Relaxed structures: W2AlGaB2

In W2AlGaB2, one Al atom in 5 was replaced by Zn, Ge or Pb. All runs used one cell of 30 atoms, in which the atoms and the lattice relaxed.

W2AlGaB2 (C2), relaxed in r2SCAN:
{"group": "C2", "cell": {"a": 3.214, "b": 13.807, "c": 3.118, "beta": 90.04}, "sites": [["Al", "2b", 0, 0.7017, 0.5], ["B", "2a", 0, 0.466, 0], ["B", "2b", 0, 0.5343, 0.5], ["Ga", "2a", 0, 0.298, 0], ["W", "2a", 0, 0.0904, 0], ["W", "2b", 0, 0.9095, 0.5]]}

W2AlGaB2 (C2), relaxed in PBE:
{"group": "C2", "cell": {"a": 3.233, "b": 13.93, "c": 3.133, "beta": 90.06}, "sites": [["Al", "2a", 0, 0.7013, 0], ["B", "2a", 0, 0.5339, 0], ["B", "2b", 0, 0.4667, 0.5], ["Ga", "2b", 0, 0.2981, 0.5], ["W", "2a", 0, 0.91, 0], ["W", "2b", 0, 0.0901, 0.5]]}

Zn substituting for Al in W2AlGaB2 (C2), 1 in 5, relaxed in r2SCAN:
30
Lattice="0.7211 -3.1337 6.222 -1.4409 6.2614 3.1078 -7.1067 0.0145 -3.111" pbc="T T T"
W -5.888 0.291 -0.775
Al -3.084 0.946 -0.769
W -6.611 3.427 -0.777
B -6.286 -1.448 0.778
Ga -4.002 -0.949 0.753
W -1.205 -0.266 0.789
B -7.007 1.685 0.776
Ga -4.735 2.235 0.801
B -7.735 4.814 0.77
Ga -5.445 5.317 0.802
W -5.889 0.295 2.329
Al -3.081 0.932 2.323
B -0.823 1.458 2.333
W -6.646 3.415 2.331
Zn -3.806 4.069 2.331
B -1.559 4.586 2.331
B -6.287 -1.448 3.888
Ga -4.025 -0.928 3.888
W -1.213 -0.281 3.888
B -7.014 1.681 3.891
Ga -4.735 2.23 3.86
W -1.927 2.84 3.893
B -0.102 -1.674 5.443
Al -3.086 0.944 5.438
B -0.83 1.453 5.442
W -6.609 3.42 5.439
Al -3.803 4.06 5.445
B -1.552 4.589 5.441
W -1.199 -0.29 6.987
W -1.932 2.862 6.991

Zn substituting for Al in W2AlGaB2 (C2), 1 in 5, relaxed in PBE:
30
Lattice="0.7254 -3.1524 6.2512 -1.449 6.2966 3.1213 -7.1725 0.0091 -3.1256" pbc="T T T"
W -5.948 0.287 -0.778
Al -3.105 0.95 -0.774
W -6.676 3.44 -0.781
B -6.355 -1.463 0.781
Ga -4.042 -0.957 0.757
W -1.212 -0.267 0.793
B -7.08 1.687 0.78
Ga -4.779 2.242 0.804
B -7.813 4.834 0.773
Ga -5.494 5.344 0.803
W -5.949 0.29 2.339
Al -3.102 0.937 2.335
B -0.823 1.467 2.344
W -6.71 3.428 2.341
Zn -3.831 4.091 2.341
B -1.561 4.613 2.341
B -6.354 -1.464 3.906
Ga -4.065 -0.938 3.906
W -1.221 -0.283 3.906
B -7.087 1.682 3.909
Ga -4.779 2.237 3.879
W -1.938 2.855 3.912
B -0.098 -1.683 5.468
Al -3.107 0.947 5.465
B -0.831 1.461 5.468
W -6.674 3.433 5.463
Al -3.829 4.082 5.468
B -1.557 4.615 5.466
W -1.206 -0.294 7.019
W -1.943 2.878 7.021

Ge substituting for Al in W2AlGaB2 (C2), 1 in 5, relaxed in r2SCAN:
30
Lattice="0.7219 -3.1373 6.2644 -1.443 6.2709 3.1303 -7.0673 0.0254 -3.1322" pbc="T T T"
W -5.854 0.29 -0.789
Al -3.071 0.961 -0.79
W -6.56 3.437 -0.774
B -6.255 -1.445 0.786
Ga -4.006 -0.9 0.801
W -1.224 -0.289 0.78
B -6.979 1.701 0.779
Ga -4.718 2.193 0.764
B -7.687 4.836 0.787
B -0.827 1.463 2.346
W -6.579 3.438 2.348
Ge -3.767 4.085 2.348
B -1.474 4.613 2.348
W -5.86 0.315 2.354
Al -3.064 0.929 2.355
B -6.263 -1.442 3.915
Ga -4.01 -0.924 3.915
W -1.205 -0.278 3.915
B -6.965 1.696 3.909
Ga -4.716 2.203 3.933
W -1.948 2.86 3.907
B -0.104 -1.679 5.484
Al -3.068 0.937 5.458
B -0.828 1.467 5.478
W -6.563 3.448 5.47
Al -3.793 4.085 5.502
B -1.546 4.588 5.482
Ga -4.722 2.227 7.026
W -1.227 -0.277 7.05
W -1.945 2.845 7.053

Ge substituting for Al in W2AlGaB2 (C2), 1 in 5, relaxed in PBE:
30
Lattice="0.7262 -3.1559 6.2916 -1.4516 6.3082 3.1439 -7.1319 0.0203 -3.1458" pbc="T T T"
W -5.913 0.287 -0.792
W -6.622 3.451 -0.778
B -6.323 -1.461 0.789
Ga -4.046 -0.908 0.805
W -1.23 -0.29 0.784
B -7.051 1.704 0.783
Ga -4.762 2.202 0.767
B -7.763 4.858 0.791
W -5.918 0.311 2.364
Al -3.085 0.936 2.365
B -0.827 1.473 2.356
W -6.645 3.452 2.358
Ge -3.793 4.109 2.358
B -1.476 4.642 2.358
B -6.33 -1.457 3.932
Ga -4.048 -0.932 3.932
W -1.213 -0.28 3.932
B -7.036 1.7 3.925
W -1.959 2.876 3.924
Ga -4.76 2.211 3.95
Al -2.365 -2.192 5.499
B -0.1 -1.688 5.508
Al -3.09 0.942 5.484
B -0.829 1.476 5.501
W -6.625 3.464 5.493
Al -3.818 4.109 5.524
B -1.552 4.617 5.506
W -1.233 -0.279 7.08
Ga -4.766 2.237 7.057
W -1.956 2.863 7.083

Pb substituting for Al in W2AlGaB2 (C2), 1 in 5, relaxed in r2SCAN:
30
Lattice="0.7271 -3.1598 6.2996 -1.4534 6.316 3.1479 -7.1691 0.0138 -3.1498" pbc="T T T"
W -5.94 0.276 -0.801
W -6.655 3.43 -0.767
Ga -4.814 2.117 0.701
B -6.355 -1.455 0.784
W -1.2 -0.245 0.814
B -7.078 1.689 0.79
B -7.803 4.852 0.794
Ga -4.131 -0.85 0.873
W -5.949 0.314 2.375
Al -3.081 0.955 2.383
B -0.818 1.463 2.364
W -6.712 3.443 2.361
Pb -3.919 4.086 2.361
B -1.433 4.658 2.361
B -6.337 -1.459 3.937
Ga -4.071 -0.938 3.937
W -1.212 -0.28 3.937
B -7.077 1.699 3.928
Ga -4.816 2.128 4.03
W -1.925 2.85 3.963
Al -2.354 -2.207 5.49
B -0.096 -1.675 5.51
Al -3.079 0.924 5.505
B -0.83 1.473 5.509
W -6.667 3.48 5.489
Al -3.818 4.138 5.516
B -1.556 4.627 5.512
Ga -4.854 2.295 6.992
W -1.185 -0.306 7.06
W -1.939 2.909 7.058

Pb substituting for Al in W2AlGaB2 (C2), 1 in 5, relaxed in PBE:
30
Lattice="0.7314 -3.1785 6.3182 -1.4621 6.3536 3.1574 -7.2481 0.0055 -3.1591" pbc="T T T"
W -6.014 0.269 -0.804
W -6.732 3.44 -0.769
Ga -4.871 2.123 0.701
B -6.436 -1.473 0.786
W -1.205 -0.244 0.817
B -7.164 1.689 0.793
B -7.893 4.87 0.796
Ga -4.184 -0.862 0.877
W -6.022 0.306 2.382
Al -3.104 0.961 2.388
B -0.818 1.474 2.371
W -6.789 3.455 2.368
Pb -3.953 4.108 2.368
B -1.437 4.687 2.368
B -6.416 -1.477 3.948
Ga -4.119 -0.949 3.948
W -1.221 -0.282 3.948
B -7.164 1.7 3.94
Ga -4.874 2.132 4.041
W -1.935 2.866 3.976
Al -2.371 -2.223 5.509
B -0.091 -1.685 5.525
Al -3.102 0.931 5.522
B -0.831 1.482 5.526
W -6.744 3.494 5.505
Al -3.845 4.159 5.532
B -1.562 4.656 5.529
Ga -4.913 2.304 7.014
W -1.19 -0.308 7.08
W -1.949 2.928 7.078
